Monoclinic BeCuGaSe3 from first principles

The starting structure is a calculated one, made by putting other elements into a structure from the Materials Project or the Crystallography Open Database and relaxing it with the learned potential PET-OMat.

How was it computed?
The geometry is from HSE06 (our DFT code, 420 eV cutoff) under symmetry constraints. Values from r2SCAN (our DFT code), r2SCAN+SOC (our DFT code) and the hybrid revPBE0+SOC (our DFT code) follow a separate relaxation.

Computing times, on virtual CPUs of a shared AMD EPYC server
Method | k-points | One run
HSE06 (our DFT code) | 7×7×5 | 2.2 min on 4 CPUs
r2SCAN (our DFT code) | 7×7×5 | 82 s on 1 CPU
r2SCAN+SOC (our DFT code) | 7×7×5 | 93 s on 2 CPUs
mBEEF (VASP) | 7×7×5 | not given
revPBE0+SOC (our DFT code) | 4×4×3 | 3 min on 4 CPUs
One run is the wall time to compute the 6-atom cell from scratch, at fixed geometry with those k-points, plus any analysis of its bands, orbitals and charges, which differs between methods. Semilocal runs correct the energies, forces and stresses of revPBE0+SOC (our DFT code) for a coarse k-mesh, and a single run's time leaves them out.

revPBE0 is a global hybrid on revPBE. revPBE0 typically makes a semiconductor's gap 0.6 eV too wide.

What does the calculation predict?
Property | HSE06 | r2SCAN | r2SCAN+SOC | revPBE0+SOC
Band gap (eV) | 1.78 | 1.04 | 1.04 | 2.44
Formation energy (eV/atom) | −0.709 | −0.670 | −0.668 | n/a
Volume per atom (Å³) | 20.33 | 20.17 | 20.18 | 20.68
Harmonic-mean electron mass (m_e) | n/a | 0.157 | 0.156 | n/a
Highest TO phonon at Γ (cm⁻¹) | 523 | 511 | n/a | 515

Local-orbital LDA in the program GPAW disagrees on the band gap, giving 0.37 eV.

What is known of its stability?
At 0 K, HSE06 finds no imaginary vibration at the zone centre.

Where are the atoms?
The crystal is monoclinic (Cm). Its primitive cell in fractional coordinates:
a, b, c = 6.668, 6.668, 5.506 Å; α, β, γ = 114.32°, 114.32°, 33.5°
Be 0.6598 0.6598 0.6556
Cu 0.9993 0.9993 0.997
Ga 0.3292 0.3292 0.3137
Se 0.8203 0.8203 0.5797
Se 0.5058 0.5058 0.2677
Se 0.1629 0.1629 0.8807

Be has 4 Se at 2.19 to 2.28 Å; Ga has 4 Se at 2.37 to 2.45 Å; Cu has 4 Se at 2.41 to 2.45 Å.